Relaxed structures: NbCoTe2

In a sheet of NbCoTe2, one Co atom in 8 was replaced by Mg or Ni. All runs used one cell of 32 atoms, in which the atoms and the in-plane lattice relaxed.

A sheet of NbCoTe2, relaxed in PBEsol:
32
Lattice="7.6321 6.2455 0 -7.6321 6.2455 0 0 0 17.7307" pbc="T T F"
Te -1.913 4.688 6.533
Te 1.903 4.68 6.533
Te 5.719 4.688 6.533
Te 1.903 10.926 6.533
Te -0.026 1.601 7.188
Te -3.843 7.767 7.188
Te -0.026 7.846 7.188
Te 3.79 7.767 7.188
Co -0.003 4.025 8.034
Co -3.819 5.343 8.034
Co 3.813 5.343 8.034
Co -0.003 10.27 8.034
Nb -2.246 3.112 8.853
Nb 2.246 3.134 8.878
Nb -1.57 6.235 8.878
Nb 6.062 6.235 8.878
Nb -6.062 6.256 8.853
Nb 1.57 6.256 8.853
Nb -2.246 9.357 8.853
Nb 2.246 9.379 8.878
Co 0.003 2.221 9.697
Co -3.813 7.148 9.697
Co 3.819 7.148 9.697
Co 0.003 8.466 9.697
Te 0.026 4.644 10.543
Te -3.79 4.724 10.543
Te 3.843 4.724 10.543
Te 0.026 10.89 10.543
Te -1.903 1.565 11.198
Te -5.719 7.803 11.198
Te -1.903 7.811 11.198
Te 1.913 7.803 11.198

Mg substituting for Co in a sheet of NbCoTe2, 1 in 8, spin-polarized, relaxed in PBEsol:
32
Lattice="7.8376 6.2363 0 -7.842 6.2416 0 0 0 17.7307" pbc="T T F"
Te 1.558 4.679 6.473
Te -1.566 10.922 6.471
Te -5.81 4.787 6.582
Te -2.039 4.783 6.585
Te 3.897 7.941 7.117
Te -0.088 1.593 7.226
Te 0.057 7.83 7.225
Te -3.932 7.825 7.348
Mg 3.919 5.143 7.576
Co -0.171 4 8.095
Co -3.924 5.353 8.114
Co 0.165 10.238 8.091
Nb -2.344 3.11 8.86
Nb 2.106 3.125 8.888
Nb 1.51 6.179 8.9
Nb 6.33 6.165 8.912
Nb -6.231 6.299 8.902
Nb -1.615 6.283 8.918
Nb -2.11 9.357 8.881
Nb 2.338 9.364 8.875
Co 3.916 7.054 9.454
Co -0.032 2.188 9.755
Co -3.921 7.164 9.795
Co 0.031 8.424 9.751
Te 3.926 4.695 10.401
Te -0.026 4.63 10.586
Te -3.903 4.718 10.56
Te 0.047 10.867 10.585
Te 2.061 7.76 11.138
Te 5.775 7.757 11.137
Te 1.96 1.586 11.245
Te -1.956 7.83 11.246

Ni substituting for Co in a sheet of NbCoTe2, 1 in 8, relaxed in PBEsol:
32
Lattice="7.6613 6.239 0 -7.6624 6.2404 0 0 0 17.7307" pbc="T T F"
Te -5.751 4.709 6.536
Te -1.918 4.711 6.537
Te 1.858 4.685 6.534
Te -1.862 10.931 6.535
Te -0.031 1.599 7.185
Te -3.847 7.782 7.22
Te -0.004 7.838 7.187
Te 3.812 7.776 7.186
Co -0.023 4.003 8.048
Co -3.834 5.335 8.034
Ni 3.83 5.303 7.964
Co 0.02 10.244 8.048
Nb -2.254 3.108 8.853
Nb 2.224 3.127 8.897
Nb -1.583 6.241 8.873
Nb 1.565 6.244 8.852
Nb 6.098 6.231 8.87
Nb -6.081 6.257 8.855
Nb -2.225 9.355 8.881
Nb 2.252 9.361 8.87
Co 3.833 7.105 9.65
Co 0.006 2.196 9.707
Co -3.83 7.133 9.71
Co -0.006 8.435 9.706
Te 0.013 4.643 10.54
Te -3.814 4.71 10.54
Te 3.846 4.724 10.538
Te 0.019 10.882 10.54
Te 1.929 1.575 11.212
Te -1.924 7.82 11.212
Te 1.934 7.802 11.185
Te 5.732 7.807 11.185
